CdSnSbBi (R3m)

The starting structure is that of GaSb (F-43m), with half of the Sb replaced by Bi and Ga replaced by equal parts of Cd and Sn in one ordered arrangement.

How was it computed?
GPAW relaxed the cell in PBE, with GPAW's PBE PAW data sets, plane waves to 550 eV, Gaussian smearing of 0.1 eV. A copy was also relaxed with the machine-learned potential PET-OMAD-S.

Computing times, on virtual CPUs of a shared server
Method | k-points | One run
PBE (GPAW) | 9×9×9 | 3.3 min on 8 CPUs
PET-OMAD-S | n/a | under 1 s on 1 CPU
One run is the wall time to compute the 4-atom cell from scratch, at fixed geometry with those k-points, plus any analysis of its bands, orbitals and charges, which differs between methods.

The density of states is a broadened average over interpolated bands, and can be 20% or more from the value at the Fermi level itself. The Fermi velocity is from interpolated bands, which at times puts it 10 to 20% too low.

What does the calculation predict?
Formation energy (eV/atom): PBE gives 0.009, PET-OMAD-S gives 0.054
Volume per atom (Å³): PBE gives 37.46, PET-OMAD-S gives 35.62
Bulk modulus (GPa): PET-OMAD-S gives 37
Density of states at E_F (states/eV per atom): PBE gives 0.19
Mean Fermi velocity (10⁵ m/s): PBE gives 4.5

It has no band gap in PBE, and the states at the Fermi level are mainly Sb p and Bi p.

What is known of its stability?
At 0 K, PET-OMAD-S finds no imaginary vibration in a supercell of 32 atoms.

Where are the atoms?
Trigonal, R3m (No. 160, hexagonal axes), with a = 4.759 Å, c = 22.916 Å
Cd 3a (0, 0, 0.5138)
Sn 3a (0, 0, 0.9905)
Sb 3a (0, 0, 0.8668)
Bi 3a (0, 0, 0.3789)